Relaxed structures: In3GaAsSb3

In In3GaAsSb3, every Sb atom was replaced by P or Bi. Each began in the structure of In3GaAsSb3, and the atoms and the lattice relaxed within its symmetry.

In3GaAsP3 (Pmm2), relaxed in PBEsol (VASP):
{"group": "Pmm2", "cell": {"a": 4.107, "b": 4.12, "c": 11.67}, "sites": [["As", "1b", 0, 0.5, 0.6103], ["Ga", "1a", 0, 0, 0.4937], ["In", "1a", 0, 0, 0.0024], ["In", "1d", 0.5, 0.5, 0.2569], ["In", "1d", 0.5, 0.5, 0.7476], ["P", "1b", 0, 0.5, 0.1294], ["P", "1c", 0.5, 0, 0.385], ["P", "1c", 0.5, 0, 0.8747]]}

In3GaAsBi3 (Pmm2), held on the lattice of In3GaAsSb3, relaxed in PBEsol (VASP):
{"group": "Pmm2", "cell": {"a": 4.46, "b": 4.472, "c": 12.624}, "sites": [["As", "1c", 0.5, 0, 0.3883], ["Bi", "1b", 0, 0.5, 0.1412], ["Bi", "1b", 0, 0.5, 0.5993], ["Bi", "1c", 0.5, 0, 0.8703], ["Ga", "1a", 0, 0, 0.4819], ["In", "1a", 0, 0, 0.0066], ["In", "1d", 0.5, 0.5, 0.2774], ["In", "1d", 0.5, 0.5, 0.735]]}
